Relaxed structures: Nb2O5

In Nb2O5, every O atom was replaced by S or Se. Each began in the structure of Nb2O5, and the atoms and the lattice relaxed within its symmetry.

Nb2S5 (Pbam), unstable to distortion according to a learned potential, relaxed in r2SCAN:
{"group": "Pbam", "cell": {"a": 6.078, "b": 15.603, "c": 3.982}, "sites": [["Nb", "4h", 0.1312, 0.8586, 0.5], ["S", "2b", 0, 0, 0.5], ["S", "4g", 0.167, 0.3769, 0], ["S", "4h", 0.198, 0.2056, 0.5]]}

Nb2S5 (Pbam), unstable to distortion according to a learned potential, relaxed in PBEsol:
{"group": "Pbam", "cell": {"a": 6.001, "b": 15.452, "c": 3.911}, "sites": [["Nb", "4h", 0.1291, 0.8575, 0.5], ["S", "2b", 0, 0, 0.5], ["S", "4g", 0.1628, 0.3766, 0], ["S", "4h", 0.2084, 0.2059, 0.5]]}

Nb2Se5 (Pbam), relaxed in PBEsol:
{"group": "Pbam", "cell": {"a": 6.188, "b": 16.144, "c": 3.955}, "sites": [["Nb", "4h", 0.1494, 0.8592, 0.5], ["Se", "2b", 0, 0, 0.5], ["Se", "4g", 0.1215, 0.3831, 0], ["Se", "4h", 0.1973, 0.2071, 0.5]]}
